YFeO3 (Pm-3m)

YFeO3 was built from LaAlO3 (Pm-3m) by replacing Al by Fe, then replacing La by Y.

How was it computed?
We optimised the atoms and lattice with plane-wave PBE in Quantum ESPRESSO, keeping the symmetry. For comparison we relaxed it with PBE+U (GPAW; U = 4.0 eV on Fe 3d), the machine-learned potential SevenNet-0 and r2SCAN (VASP).

Computing times, on virtual CPUs of a shared server
Method | k-points | One run
PBE (Quantum ESPRESSO) | 9×9×9 | 2.5 min on 1 CPU
PBE+U (GPAW) | 9×9×9 | not given
r2SCAN (VASP) | 9×9×9 | not given
SevenNet-0 | n/a | under 1 s on 1 CPU
One run is the wall time to compute the 5-atom cell from scratch, at fixed geometry with those k-points, plus any analysis of its bands, orbitals and charges, which differs between methods.

A machine-learned potential finds that this structure, once disturbed, distorts and gains at least 339 meV per atom. The density of states is a broadened average over interpolated bands, and can be 20% or more from the value at the Fermi level itself. Bulk YFeO3 was computed with parallel spins. At its relaxed geometry under PBE, the lower of two antiparallel starts ends about 170 meV per magnetic atom higher, and no other order was tried.

What does the calculation predict?
Property | Method and value
Band gap (eV) | PBE gives 0.00, PBE+U gives 0.27, r2SCAN gives 0.00
Formation energy (eV/atom) | PBE gives −2.189
Spin moment per atom (μB) | PBE gives 0.53, PBE+U gives 1.00, r2SCAN gives 0.74
Volume per atom (Å³) | PBE gives 10.73, SevenNet-0 gives 11.74
Bulk modulus (GPa) | SevenNet-0 gives 171
Density of states at E_F (states/eV per atom) | PBE gives 0.49, r2SCAN gives 0.34

It has no band gap in PBE, and the states at the Fermi level are mainly Fe d.

What has been measured?
A sample of this composition has been made, with a cell that fits Pnma (Singh et al., 2019).

What is known of its stability?
At 0 K, PBE in the program VASP finds it unstable, with imaginary vibration at the zone centre (down to 123i cm⁻¹).

Where are the atoms?
The crystal is cubic (Pm-3m). Its primitive cell in fractional coordinates:
a, b, c = 3.771, 3.771, 3.771 Å; α, β, γ = 90°, 90°, 90°
O 0 0.5 0
O 0 0 0.5
O 0.5 0 0
Fe 0 0 0
Y 0.5 0.5 0.5